Relaxed structures from a DFT study of interstitial Ag in ZrO2 (P42/nmc)

They can include metastable forms and reference structures, such as a clean host or a free molecule. Learned potentials proposed many of the starting structures, and made any amorphous part.

A periodic cell (AgO40Zr20, charge +4, net moment 1 μB), relaxed in HSE06:
61
Lattice="3.6008 7.2017 -5.2272 3.6008 7.2017 5.2272 7.2017 -3.6008 -5.2272" pbc="T T T"
O 9.766 2.621 -7.943
O 8.071 4.52 -7.602
Zr 6.311 4.471 -6.521
Zr 9.876 4.504 -6.515
O 6.377 6.554 -5.777
O 6.305 2.675 -5.451
O 9.876 2.716 -5.401
O 9.906 6.303 -5.406
O 13.523 9.915 -5.34
O 8.146 0.891 -4.986
O 4.575 4.534 -5.013
O 8.033 4.501 -4.99
O 11.681 8.165 -5.023
O 8.254 8.1 -4.747
Ag 6.312 8.021 -4.48
Zr 4.654 2.69 -3.985
Zr 11.694 6.369 -4.024
Zr 7.892 -0.792 -3.869
Zr 8.115 2.711 -3.949
Zr 11.664 9.91 -3.883
Zr 8.268 10.066 -3.89
Zr 4.266 6.159 -3.762
Zr 8.322 6.175 -3.806
O 6.297 9.547 -3.184
O 2.734 2.662 -3.135
O 6.288 6.304 -3.144
O 6.24 -0.937 -2.778
O 6.385 2.713 -2.815
O 9.828 2.665 -2.775
O 10.008 6.226 -2.773
O 9.925 9.918 -2.762
O 8.143 0.742 -2.374
O 4.638 0.941 -2.45
O 4.478 4.504 -2.372
O 8.103 4.569 -2.357
O 11.682 8.019 -2.382
O 8.061 11.625 -2.39
O 4.44 7.934 -2.252
O 8.133 7.917 -2.253
Zr 2.716 0.949 -1.932
Zr 6.367 0.878 -1.316
Zr 6.28 4.429 -1.29
Zr 2.635 4.523 -1.279
Zr 9.867 4.486 -1.295
Zr 6.292 8.076 -1.264
Zr 9.885 8.057 -1.304
Zr 6.323 11.816 -1.238
O 2.702 2.542 -0.557
O 6.261 9.952 -0.476
O 6.315 6.234 -0.381
O 6.243 2.692 -0.185
O 9.905 6.276 -0.168
O 8.088 4.443 0.221
O 4.429 4.505 0.218
O 4.544 8.109 0.279
O 8.049 8.096 0.269
O 0.77 0.87 0.466
Zr 8.092 6.24 1.229
Zr 4.382 6.331 1.271
O 6.271 6.301 2.181
O 4.4 7.994 2.814

A periodic cell (AgO40Zr20, charge +4, net moment 3 μB), relaxed in DD-RSH-CAM:
61
Lattice="3.6008 7.2017 -5.2272 3.6008 7.2017 5.2272 7.2017 -3.6008 -5.2272" pbc="T T T"
O 9.795 2.645 -8.042
O 8.048 4.519 -7.638
Zr 9.804 4.471 -6.56
Zr 6.316 4.421 -6.523
O 6.628 6.467 -5.716
O 9.897 2.667 -5.485
O 9.851 6.255 -5.454
O 6.323 2.614 -5.447
O 13.498 9.863 -5.44
O 8.168 0.79 -5.016
O 8.08 4.371 -5.035
O 4.62 4.529 -5.026
O 11.6 8.146 -5.01
O 8.439 8.085 -4.359
Ag 6.384 8.066 -4.346
Zr 8.095 2.591 -3.952
Zr 4.603 2.692 -3.961
Zr 11.676 6.364 -3.99
Zr 8.263 6.039 -3.911
Zr 4.277 6.192 -3.87
Zr 11.653 9.909 -3.936
Zr 8.238 10.125 -3.895
Zr 7.857 -0.903 -3.828
O 6.292 6.389 -3.095
O 2.706 2.645 -3.036
O 6.294 9.732 -3.044
O 9.837 2.627 -2.854
O 6.357 2.708 -2.852
O 6.18 -0.91 -2.81
O 9.944 6.289 -2.794
O 9.945 9.914 -2.785
O 8.08 0.78 -2.379
O 4.584 0.958 -2.408
O 4.498 4.525 -2.414
O 8.1 4.544 -2.395
O 11.756 8.015 -2.395
O 4.385 8.081 -2.356
O 8.093 11.661 -2.395
O 8.106 8.087 -1.937
Zr 2.677 0.89 -1.825
Zr 6.331 0.88 -1.289
Zr 2.738 4.463 -1.303
Zr 6.292 4.45 -1.322
Zr 9.871 4.505 -1.297
Zr 10.074 8.038 -1.292
Zr 6.295 11.761 -1.321
Zr 6.127 8.129 -1.212
O 2.977 2.498 -0.457
O 6.283 6.261 -0.392
O 6.21 9.988 -0.359
O 6.22 2.722 -0.232
O 9.876 6.29 -0.181
O 4.464 4.549 0.187
O 8.086 4.459 0.194
O 4.513 8.116 0.223
O 0.757 0.866 0.305
O 7.967 8.11 0.268
Zr 4.381 6.342 1.24
Zr 8.045 6.255 1.21
O 6.245 6.351 2.18
O 4.38 8.044 2.766

A periodic cell (AgO40Zr20, charge +3), relaxed in DD-RSH-CAM:
61
Lattice="3.6008 7.2017 -5.2272 3.6008 7.2017 5.2272 7.2017 -3.6008 -5.2272" pbc="T T T"
O 9.775 2.654 -7.993
O 8.063 4.519 -7.579
Zr 6.301 4.492 -6.528
Zr 9.886 4.508 -6.526
O 6.359 6.536 -5.705
O 6.266 2.69 -5.513
O 9.874 2.744 -5.41
O 9.909 6.304 -5.437
O 13.53 9.902 -5.379
O 8.099 0.935 -4.989
O 4.554 4.529 -5.022
O 8.031 4.5 -4.977
O 11.676 8.168 -5.023
O 8.251 8.096 -4.704
Ag 6.313 8 -4.422
Zr 4.635 2.696 -3.997
Zr 11.666 6.375 -4.018
Zr 8.259 10.1 -3.972
Zr 7.918 -0.761 -3.909
Zr 8.133 2.731 -3.936
Zr 11.664 9.921 -3.907
Zr 8.261 6.148 -3.77
Zr 4.313 6.136 -3.75
O 6.309 9.567 -3.197
O 6.277 6.026 -3.005
O 6.372 2.728 -2.879
O 6.272 -0.957 -2.813
O 9.864 2.631 -2.81
O 9.989 6.222 -2.802
O 9.904 9.904 -2.832
O 8.138 0.761 -2.378
O 4.631 0.934 -2.399
O 4.398 4.436 -2.388
O 11.674 8.03 -2.394
O 8.078 11.624 -2.406
O 8.166 4.492 -2.338
O 8.09 7.831 -2.217
O 4.484 7.871 -2.212
Zr 2.721 1.004 -1.844
Zr 6.262 4.523 -1.386
Zr 6.368 0.894 -1.305
Zr 9.892 4.485 -1.259
Zr 2.614 4.557 -1.28
Zr 9.873 8.065 -1.322
Zr 6.334 11.814 -1.27
Zr 6.293 8.078 -1.225
O 2.692 2.673 -0.594
O 6.271 9.956 -0.503
O 6.234 2.717 -0.258
O 6.334 6.254 -0.316
O 9.929 6.291 -0.197
O 8.118 4.466 0.247
O 4.463 4.565 0.196
O 4.534 8.121 0.303
O 8.08 8.092 0.293
O 0.771 0.874 0.514
Zr 8.085 6.248 1.258
Zr 4.424 6.349 1.286
O 6.31 9.768 2.028
O 6.285 6.323 2.23
O 4.417 7.989 2.869

A periodic cell (AgO40Zr20, charge +2, net moment 1 μB), relaxed in DD-RSH-CAM:
61
Lattice="3.6008 7.2017 -5.2272 3.6008 7.2017 5.2272 7.2017 -3.6008 -5.2272" pbc="T T T"
O 9.794 2.658 -8.052
O 8.066 4.505 -7.581
Zr 9.893 4.477 -6.557
Zr 6.307 4.513 -6.522
O 6.337 6.45 -5.661
O 6.265 2.692 -5.522
O 9.896 2.716 -5.464
O 9.921 6.241 -5.453
O 13.498 9.846 -5.459
O 8.108 0.927 -4.982
O 4.534 4.501 -5.03
O 8.063 4.472 -4.985
O 11.623 8.13 -4.985
O 8.354 8.095 -4.791
Ag 6.305 8.022 -4.23
Zr 4.584 2.706 -3.977
Zr 11.687 6.345 -3.983
Zr 8.24 10.06 -3.99
Zr 7.933 -0.775 -3.906
Zr 8.114 2.709 -3.925
Zr 11.659 9.913 -3.943
Zr 4.315 6.146 -3.846
Zr 8.269 6.149 -3.835
O 2.7 2.578 -3.086
O 6.282 5.996 -3.051
O 6.307 9.81 -3.082
O 9.877 2.604 -2.871
O 6.335 2.745 -2.901
O 9.906 9.875 -2.866
O 6.268 -0.963 -2.826
O 9.973 6.236 -2.814
O 8.087 0.813 -2.36
O 4.601 0.914 -2.384
O 4.4 4.451 -2.405
O 11.681 8.027 -2.369
O 8.117 11.662 -2.408
O 8.171 4.479 -2.348
O 8.061 7.909 -2.255
O 4.518 7.925 -2.242
Zr 2.719 0.949 -1.709
Zr 6.274 4.528 -1.426
Zr 6.317 11.751 -1.35
Zr 2.633 4.518 -1.296
Zr 9.863 8.098 -1.343
Zr 6.319 0.887 -1.24
Zr 9.906 4.503 -1.228
Zr 6.294 8.106 -1.182
O 2.724 2.659 -0.505
O 6.255 9.963 -0.389
O 6.289 2.754 -0.284
O 6.358 6.254 -0.339
O 9.893 6.346 -0.219
O 4.486 4.55 0.19
O 8.172 4.481 0.261
O 4.566 8.096 0.309
O 8.047 8.111 0.292
O 0.656 0.894 0.45
Zr 4.441 6.319 1.283
Zr 8.1 6.268 1.262
O 6.296 6.334 2.233
O 4.43 7.998 2.883

A periodic cell (AgO40Zr20, charge +1), relaxed in DD-RSH-CAM:
61
Lattice="3.6008 7.2017 -5.2272 3.6008 7.2017 5.2272 7.2017 -3.6008 -5.2272" pbc="T T T"
O 9.863 2.699 -8.101
O 8.102 4.534 -7.575
Zr 9.923 4.468 -6.561
Zr 6.336 4.519 -6.518
O 6.316 6.365 -5.634
O 6.27 2.699 -5.504
O 9.94 2.701 -5.506
O 9.935 6.216 -5.451
O 13.486 9.834 -5.505
O 8.106 0.938 -4.977
O 4.499 4.481 -5.028
O 8.105 4.46 -4.979
O 11.615 8.108 -4.949
O 8.384 8.094 -4.817
Zr 11.703 9.904 -3.958
Zr 8.242 10.04 -3.952
Zr 7.968 -0.761 -3.9
Zr 4.535 2.719 -3.924
Zr 8.103 2.7 -3.893
Zr 4.362 6.167 -3.948
Zr 8.241 6.159 -3.903
Zr 11.688 6.335 -3.927
Ag 6.307 8.099 -3.925
O 2.687 2.618 -2.974
O 6.296 6.018 -3.035
O 6.311 10.175 -3.027
O 9.898 2.609 -2.903
O 6.307 2.787 -2.901
O 9.942 9.901 -2.874
O 6.283 -0.899 -2.824
O 9.926 6.296 -2.824
O 4.418 4.471 -2.4
O 8.189 11.731 -2.401
O 4.561 0.946 -2.311
O 8.035 0.919 -2.346
O 8.174 4.478 -2.347
O 11.707 8.065 -2.347
O 4.568 8.087 -2.221
O 8.039 8.104 -2.217
Zr 2.702 0.898 -1.553
Zr 6.287 4.514 -1.428
Zr 6.321 11.692 -1.428
Zr 2.67 4.48 -1.289
Zr 9.886 8.135 -1.334
Zr 6.291 0.884 -1.196
Zr 9.917 4.519 -1.197
Zr 6.303 8.104 -1.071
O 2.702 2.634 -0.402
O 6.325 2.77 -0.277
O 6.352 6.245 -0.314
O 6.255 9.962 -0.309
O 9.874 6.386 -0.223
O 4.508 4.524 0.199
O 8.192 4.497 0.277
O 0.629 0.91 0.405
O 4.584 8.088 0.351
O 8.021 8.118 0.354
Zr 4.468 6.285 1.301
Zr 8.12 6.27 1.301
O 6.316 6.381 2.249
O 4.444 8.051 2.913

A periodic cell (AgO40Zr20, net moment 1 μB), relaxed in DD-RSH-CAM:
61
Lattice="3.6008 7.2017 -5.2272 3.6008 7.2017 5.2272 7.2017 -3.6008 -5.2272" pbc="T T T"
O 9.8 2.667 -8.084
O 8.064 4.501 -7.586
Zr 9.884 4.453 -6.572
Zr 6.331 4.491 -6.505
O 6.395 6.348 -5.656
O 6.21 2.67 -5.531
O 9.998 2.694 -5.497
O 13.391 9.799 -5.497
O 9.914 6.165 -5.418
O 8.156 0.971 -5.031
O 8.091 4.403 -4.991
O 4.492 4.504 -5.039
O 11.56 8.056 -4.927
O 8.367 8.068 -4.823
Zr 4.525 2.719 -3.952
Zr 11.664 9.884 -3.999
Zr 8.219 9.995 -3.964
Zr 8.002 -0.805 -3.914
Zr 8.112 2.648 -3.872
Zr 8.201 6.11 -3.909
Zr 4.304 6.177 -3.918
Zr 11.666 6.302 -3.889
Ag 6.27 8.085 -3.937
O 6.268 5.991 -3.064
O 2.691 2.594 -2.993
O 6.297 2.84 -2.959
O 6.368 10.271 -3.021
O 9.916 2.637 -2.893
O 9.92 9.859 -2.888
O 9.886 6.277 -2.81
O 6.264 -0.985 -2.746
O 4.387 4.457 -2.398
O 8.228 11.796 -2.403
O 4.605 0.963 -2.324
O 8.03 0.973 -2.334
O 8.146 4.473 -2.348
O 11.682 8.002 -2.347
O 4.536 7.998 -2.212
O 8.008 8.099 -2.229
Zr 2.739 0.89 -1.572
Zr 6.254 4.483 -1.446
Zr 6.352 11.684 -1.435
Zr 2.634 4.482 -1.273
Zr 9.862 8.101 -1.342
Zr 6.313 0.812 -1.181
Zr 9.901 4.495 -1.204
Zr 6.285 8.078 -1.067
O 2.72 2.626 -0.415
O 6.334 2.733 -0.314
O 6.312 6.221 -0.344
O 6.257 9.962 -0.326
O 9.826 6.378 -0.219
O 4.515 4.49 0.2
O 8.165 4.49 0.282
O 7.997 8.102 0.35
O 0.503 0.831 0.384
O 4.608 8.087 0.37
Zr 4.494 6.263 1.284
Zr 8.168 6.262 1.312
O 6.345 6.438 2.212
O 4.453 8.07 2.931

A periodic cell (AgO40Zr20, charge -1), relaxed in DD-RSH-CAM:
61
Lattice="3.6008 7.2017 -5.2272 3.6008 7.2017 5.2272 7.2017 -3.6008 -5.2272" pbc="T T T"
O 9.93 2.939 -8.134
O 8.083 4.607 -7.431
Zr 10.081 4.564 -6.73
Zr 6.337 4.381 -6.315
O 6.345 6.356 -5.58
O 13.891 9.909 -5.645
O 9.905 2.962 -5.456
O 9.685 6.205 -5.519
O 6.323 2.496 -5.38
O 7.924 8.3 -5.102
O 4.795 4.446 -4.827
O 8.325 1.007 -4.67
O 7.8 4.504 -4.709
O 10.54 8.115 -4.41
Zr 8.18 -0.926 -4.088
Zr 8.021 6.48 -4.103
Zr 4.556 2.424 -4.032
Zr 4.569 6.375 -4.032
Zr 11.385 6.22 -3.897
Zr 8.192 10.003 -3.886
Zr 11.548 9.902 -3.822
Zr 8.025 2.776 -3.715
O 6.345 10.188 -3.095
O 6.431 -0.938 -2.915
O 9.911 2.636 -2.92
O 6.338 6.22 -2.905
O 6.175 2.694 -2.765
O 9.646 6.189 -2.793
O 9.853 9.97 -2.662
O 8.05 8.139 -2.539
O 4.691 8.156 -2.519
O 4.587 0.81 -2.401
O 8.287 11.861 -2.389
O 4.3 4.545 -2.305
O 8.026 4.224 -2.091
O 11.656 8.159 -2.109
O 8.075 1.057 -1.903
Zr 2.667 0.961 -1.489
Zr 6.451 11.726 -1.505
Zr 6.105 4.53 -1.42
Zr 9.777 8.029 -1.386
Zr 9.85 4.491 -1.256
Zr 6.353 8.014 -1.309
Zr 6.236 1.022 -1.136
Zr 2.62 4.725 -1.066
O 2.499 2.787 -0.551
O 6.87 9.822 -0.637
O 6.197 6.235 -0.308
O 10.14 6.334 -0.309
O 6.255 2.948 -0.135
O 4.585 8.25 0.063
O 1.032 0.912 0.156
O 8.149 7.847 0.152
O 4.325 4.572 0.293
O 8.379 4.491 0.429
Ag 6.117 11.566 1.149
Zr 4.508 6.391 1.297
Zr 8.161 6.218 1.45
O 6.29 9.451 2.01
O 6.306 6.52 2.219
O 4.356 8.133 2.753

A periodic cell (AgO40Zr20, charge +3, net moment 2 μB), relaxed in DD-RSH-CAM:
61
Lattice="3.6008 7.2017 -5.2272 3.6008 7.2017 5.2272 7.2017 -3.6008 -5.2272" pbc="T T T"
O 9.791 2.627 -7.992
O 8.073 4.525 -7.573
Zr 6.32 4.468 -6.498
Zr 9.876 4.487 -6.524
O 6.357 6.473 -5.754
O 6.298 2.665 -5.448
O 9.891 2.704 -5.438
O 9.913 6.247 -5.409
O 13.498 9.849 -5.409
O 4.569 4.507 -4.982
O 8.044 4.477 -4.957
O 11.628 8.128 -4.961
O 8.161 0.882 -4.944
O 8.355 8.094 -4.761
Ag 6.297 8.062 -4.385
Zr 4.61 2.685 -3.958
Zr 11.694 6.331 -3.977
Zr 8.099 2.687 -3.92
Zr 11.673 9.896 -3.898
Zr 8.265 10.029 -3.861
Zr 7.896 -0.808 -3.83
Zr 4.281 6.16 -3.824
Zr 8.302 6.175 -3.831
O 6.284 6.355 -3.13
O 6.295 9.751 -3.078
O 2.72 2.658 -3.048
O 6.222 -0.914 -2.778
O 9.839 2.646 -2.819
O 6.354 2.738 -2.831
O 9.975 6.256 -2.778
O 9.947 9.921 -2.778
O 4.611 0.952 -2.407
O 4.477 4.526 -2.354
O 8.098 11.649 -2.359
O 8.092 0.79 -2.326
O 8.103 4.572 -2.332
O 11.693 8.023 -2.33
O 4.45 8.032 -2.247
O 8.12 8.034 -2.249
Zr 2.703 0.896 -1.848
Zr 6.282 4.439 -1.309
Zr 2.65 4.496 -1.27
Zr 9.883 8.073 -1.3
Zr 6.308 11.751 -1.296
Zr 6.318 0.873 -1.237
Zr 9.875 4.496 -1.244
Zr 6.288 8.098 -1.237
O 2.698 2.504 -0.485
O 6.336 6.234 -0.398
O 6.256 9.953 -0.382
O 6.28 2.732 -0.198
O 9.88 6.321 -0.178
O 4.426 4.486 0.247
O 8.145 4.453 0.258
O 4.569 8.087 0.3
O 8.026 8.103 0.293
O 0.645 0.877 0.46
Zr 8.097 6.254 1.241
Zr 4.385 6.307 1.272
O 6.272 6.334 2.163
O 4.394 8.02 2.834

A periodic cell (AgO40Zr20, charge +4, net moment 1 μB), relaxed in DD-RSH-CAM:
61
Lattice="3.6008 7.2017 -5.2272 3.6008 7.2017 5.2272 7.2017 -3.6008 -5.2272" pbc="T T T"
O 9.757 2.618 -7.959
O 8.066 4.519 -7.587
Zr 6.309 4.467 -6.521
Zr 9.877 4.5 -6.517
O 6.372 6.563 -5.785
O 6.303 2.676 -5.46
O 9.878 2.719 -5.408
O 9.906 6.302 -5.415
O 13.524 9.917 -5.353
O 8.144 0.896 -4.975
O 4.572 4.532 -5.003
O 8.034 4.501 -4.979
O 11.679 8.166 -5.014
O 8.241 8.096 -4.729
Ag 6.31 8.014 -4.486
Zr 4.661 2.689 -3.986
Zr 8.117 2.714 -3.95
Zr 11.698 6.37 -4.028
Zr 7.896 -0.79 -3.871
Zr 11.657 9.908 -3.88
Zr 8.261 10.066 -3.888
Zr 4.252 6.159 -3.769
Zr 8.333 6.176 -3.807
O 6.288 6.302 -3.165
O 6.296 9.533 -3.195
O 6.242 -0.942 -2.79
O 6.389 2.717 -2.823
O 9.826 2.665 -2.786
O 10.015 6.224 -2.786
O 9.921 9.917 -2.772
O 8.143 0.737 -2.365
O 4.643 0.946 -2.436
O 4.486 4.519 -2.363
O 11.681 8.016 -2.371
O 8.06 11.623 -2.379
O 8.098 4.584 -2.344
O 4.44 7.918 -2.235
O 8.134 7.904 -2.237
Zr 2.717 0.967 -1.934
Zr 6.369 0.872 -1.319
Zr 6.279 4.418 -1.277
Zr 2.638 4.522 -1.277
Zr 9.865 4.488 -1.296
Zr 6.292 8.077 -1.263
Zr 9.886 8.053 -1.302
Zr 6.321 11.816 -1.24
O 2.701 2.562 -0.578
O 6.257 9.954 -0.492
O 6.32 6.232 -0.399
O 6.235 2.684 -0.19
O 9.91 6.274 -0.177
O 8.085 4.441 0.236
O 4.436 4.508 0.233
O 4.547 8.111 0.29
O 8.053 8.096 0.28
O 0.777 0.868 0.486
Zr 8.092 6.242 1.23
Zr 4.384 6.338 1.273
O 6.339 9.857 2.067
O 6.274 6.319 2.168
O 4.399 7.991 2.83

A periodic cell (AgO40Zr20, charge +2, atomic moments summing to 0.9 μB), relaxed in r2SCAN:
61
Lattice="3.6008 7.2017 -5.2272 3.6008 7.2017 5.2272 7.2017 -3.6008 -5.2272" pbc="T T T"
O 9.882 2.701 -8.058
O 8.097 4.499 -7.62
Zr 9.887 4.439 -6.543
Zr 6.329 4.491 -6.509
O 6.469 6.327 -5.556
O 6.303 2.671 -5.454
O 13.58 9.891 -5.452
O 9.967 2.678 -5.449
O 9.964 6.209 -5.429
O 8.131 0.893 -4.999
O 8.141 4.401 -5.033
O 4.561 4.473 -5.027
O 11.681 8.133 -4.97
O 8.414 8.083 -4.796
Zr 8.253 6.114 -3.984
Zr 8.255 10.07 -3.981
Zr 4.533 2.695 -3.875
Zr 8.09 2.654 -3.897
Zr 4.38 6.136 -3.919
Zr 11.696 6.378 -3.875
Zr 11.697 9.912 -3.913
Zr 7.944 -0.771 -3.85
Ag 6.388 8.105 -3.676
O 6.311 6.059 -3.009
O 6.304 10.155 -3.001
O 2.687 2.651 -2.882
O 6.256 -0.907 -2.783
O 9.879 2.634 -2.833
O 6.32 2.749 -2.842
O 9.904 6.334 -2.79
O 9.935 9.87 -2.822
O 4.459 4.477 -2.4
O 8.163 4.484 -2.399
O 8.161 11.724 -2.393
O 4.537 0.945 -2.296
O 8.051 0.899 -2.35
O 11.71 8.075 -2.344
O 4.545 8.123 -2.18
O 7.967 8.145 -2.206
Zr 2.684 0.892 -1.435
Zr 6.303 4.505 -1.369
Zr 6.31 11.718 -1.359
Zr 2.7 4.461 -1.27
Zr 9.861 4.514 -1.261
Zr 9.89 8.109 -1.311
Zr 6.277 0.88 -1.204
Zr 6.256 8.119 -0.952
O 2.889 2.65 -0.319
O 6.334 2.765 -0.237
O 6.391 6.247 -0.246
O 9.937 6.312 -0.187
O 6.3 9.985 -0.21
O 8.174 4.48 0.234
O 4.567 4.567 0.187
O 0.971 0.903 0.406
O 4.602 8.103 0.42
O 8.084 8.096 0.351
Zr 8.084 6.249 1.328
Zr 4.458 6.291 1.361
O 6.303 6.352 2.332
O 4.443 8.063 2.956
